Relaxed structures: YAg2

In YAg2, every Y atom was replaced by Zr, La or Lu. Each began in the structure of YAg2, and the atoms and the lattice relaxed within its symmetry.

YAg2 (I4/mmm), relaxed in r2SCAN (our DFT code):
{"group": "I4/mmm", "cell": {"a": 3.715, "c": 9.228}, "sites": [["Ag", "4e", 0, 0, 0.3292], ["Y", "2a", 0, 0, 0]]}

YAg2 (I4/mmm), relaxed in rVV10 (VASP):
{"group": "I4/mmm", "cell": {"a": 3.762, "c": 9.306}, "sites": [["Ag", "4e", 0, 0, 0.3309], ["Y", "2a", 0, 0, 0]]}

YAg2 (I4/mmm), relaxed in HSE06 (our DFT code):
{"group": "I4/mmm", "cell": {"a": 3.741, "c": 9.25}, "sites": [["Ag", "4e", 0, 0, 0.3298], ["Y", "2a", 0, 0, 0]]}

YAg2 (I4/mmm), relaxed in optB88-vdW (CP2K):
{"group": "I4/mmm", "cell": {"a": 3.754, "c": 9.257}, "sites": [["Ag", "4e", 0, 0, 0.3312], ["Y", "2a", 0, 0, 0]]}

ZrAg2 (I4/mmm), relaxed in rVV10 (VASP):
{"group": "I4/mmm", "cell": {"a": 3.584, "c": 9.137}, "sites": [["Ag", "4e", 0, 0, 0.3284], ["Zr", "2a", 0, 0, 0]]}

ZrAg2 (I4/mmm), relaxed in optB88-vdW (CP2K):
{"group": "I4/mmm", "cell": {"a": 3.576, "c": 9.092}, "sites": [["Ag", "4e", 0, 0, 0.3289], ["Zr", "2a", 0, 0, 0]]}

LaAg2 (I4/mmm), relaxed in PBEsol (our DFT code):
{"group": "I4/mmm", "cell": {"a": 3.727, "c": 9.922}, "sites": [["Ag", "4e", 0, 0, 0.3154], ["La", "2a", 0, 0, 0]]}

LaAg2 (I4/mmm), relaxed in HSE06 (our DFT code):
{"group": "I4/mmm", "cell": {"a": 3.869, "c": 9.844}, "sites": [["Ag", "4e", 0, 0, 0.3205], ["La", "2a", 0, 0, 0]]}

LaAg2 (I4/mmm), relaxed in optB88-vdW (CP2K):
{"group": "I4/mmm", "cell": {"a": 3.902, "c": 9.83}, "sites": [["Ag", "4e", 0, 0, 0.3238], ["La", "2a", 0, 0, 0]]}

LuAg2 (I4/mmm), relaxed in r2SCAN (our DFT code):
{"group": "I4/mmm", "cell": {"a": 3.633, "c": 9.113}, "sites": [["Ag", "4e", 0, 0, 0.3307], ["Lu", "2a", 0, 0, 0]]}

LuAg2 (I4/mmm), relaxed in rVV10 (VASP):
{"group": "I4/mmm", "cell": {"a": 3.686, "c": 9.226}, "sites": [["Ag", "4e", 0, 0, 0.3316], ["Lu", "2a", 0, 0, 0]]}

LuAg2 (I4/mmm), relaxed in HSE06 (our DFT code):
{"group": "I4/mmm", "cell": {"a": 3.671, "c": 9.196}, "sites": [["Ag", "4e", 0, 0, 0.3306], ["Lu", "2a", 0, 0, 0]]}

LuAg2 (I4/mmm), relaxed in optB88-vdW (CP2K):
{"group": "I4/mmm", "cell": {"a": 3.674, "c": 9.178}, "sites": [["Ag", "4e", 0, 0, 0.332], ["Lu", "2a", 0, 0, 0]]}

ZrAg2 (I4/mmm), held on the lattice of YAg2, relaxed in r2SCAN (our DFT code):
{"group": "I4/mmm", "cell": {"a": 3.715, "c": 9.227}, "sites": [["Ag", "4e", 0, 0, 0.329], ["Zr", "2a", 0, 0, 0]]}

ZrAg2 (I4/mmm), held on the lattice of YAg2, relaxed in PBEsol (our DFT code):
{"group": "I4/mmm", "cell": {"a": 3.673, "c": 9.118}, "sites": [["Ag", "4e", 0, 0, 0.3291], ["Zr", "2a", 0, 0, 0]]}

ZrAg2 (I4/mmm), held on the lattice of YAg2, relaxed in rVV10 (VASP):
{"group": "I4/mmm", "cell": {"a": 3.762, "c": 9.307}, "sites": [["Ag", "4e", 0, 0, 0.3305], ["Zr", "2a", 0, 0, 0]]}

ZrAg2 (I4/mmm), held on the lattice of YAg2, relaxed in HSE06 (our DFT code):
{"group": "I4/mmm", "cell": {"a": 3.741, "c": 9.25}, "sites": [["Ag", "4e", 0, 0, 0.3302], ["Zr", "2a", 0, 0, 0]]}

ZrAg2 (I4/mmm), held on the lattice of YAg2, relaxed in optB88-vdW (CP2K):
{"group": "I4/mmm", "cell": {"a": 3.754, "c": 9.259}, "sites": [["Ag", "4e", 0, 0, 0.3311], ["Zr", "2a", 0, 0, 0]]}
